Relaxed structures: Pd3Pt2Ni3

In Pd3Pt2Ni3, the spins of the Ni atoms were started parallel, alternating in sign from one plane of Ni to the next, or absent. The atoms, the lattice and the sizes of the moments relaxed in each state.

Pd3Pt2Ni3 (R3m), spins ferromagnetic, relaxed in PBEsol (VASP):
{"group": "R3m", "cell": {"a": 2.688, "c": 51.108}, "sites": [["Ni", "3a", 0, 0, 0.0019], ["Ni", "3a", 0, 0, 0.4977], ["Ni", "3a", 0, 0, 0.7501], ["Pd", "3a", 0, 0, 0.124], ["Pd", "3a", 0, 0, 0.2503], ["Pd", "3a", 0, 0, 0.6285], ["Pt", "3a", 0, 0, 0.376], ["Pt", "3a", 0, 0, 0.8714]]}

Pd3Pt2Ni3 (R3m), spins ferromagnetic, relaxed in r2SCAN (our DFT code):
{"group": "R3m", "cell": {"a": 2.714, "c": 51.702}, "sites": [["Ni", "3a", 0, 0, 0.0016], ["Ni", "3a", 0, 0, 0.4979], ["Ni", "3a", 0, 0, 0.7502], ["Pd", "3a", 0, 0, 0.124], ["Pd", "3a", 0, 0, 0.2504], ["Pd", "3a", 0, 0, 0.6288], ["Pt", "3a", 0, 0, 0.376], ["Pt", "3a", 0, 0, 0.8711]]}

Pd3Pt2Ni3 (started in R3m), spins alternating (11-20) planes, relaxed in PBEsol (VASP):
{"group": "Cm", "cell": {"a": 4.656, "b": 2.688, "c": 17.053, "beta": 95.07}, "sites": [["Ni", "2a", 0.0021, 0.5, 0.507], ["Ni", "2a", 0.25, 0, 0.7496], ["Ni", "2a", 0.4981, 0.5, 0.994], ["Pd", "2a", 0.2496, 0.5, 0.2491], ["Pd", "2a", 0.3713, 0, 0.1143], ["Pd", "2a", 0.3752, 0.5, 0.6282], ["Pt", "2a", 0.1246, 0.5, 0.8719], ["Pt", "2a", 0.129, 0, 0.3859]]}

Pd3Pt2Ni3 (R3m), no spin, relaxed in PBEsol (VASP):
{"group": "R3m", "cell": {"a": 2.689, "c": 50.808}, "sites": [["Ni", "3a", 0, 0, 0.0021], ["Ni", "3a", 0, 0, 0.4975], ["Ni", "3a", 0, 0, 0.7501], ["Pd", "3a", 0, 0, 0.1239], ["Pd", "3a", 0, 0, 0.2503], ["Pd", "3a", 0, 0, 0.6286], ["Pt", "3a", 0, 0, 0.3761], ["Pt", "3a", 0, 0, 0.8713]]}

Pd3Pt2Ni3 (R3m), no spin, relaxed in r2SCAN (our DFT code):
{"group": "R3m", "cell": {"a": 2.714, "c": 50.816}, "sites": [["Ni", "3a", 0, 0, 0.0024], ["Ni", "3a", 0, 0, 0.4974], ["Ni", "3a", 0, 0, 0.75], ["Pd", "3a", 0, 0, 0.1237], ["Pd", "3a", 0, 0, 0.2503], ["Pd", "3a", 0, 0, 0.6291], ["Pt", "3a", 0, 0, 0.3762], ["Pt", "3a", 0, 0, 0.8709]]}
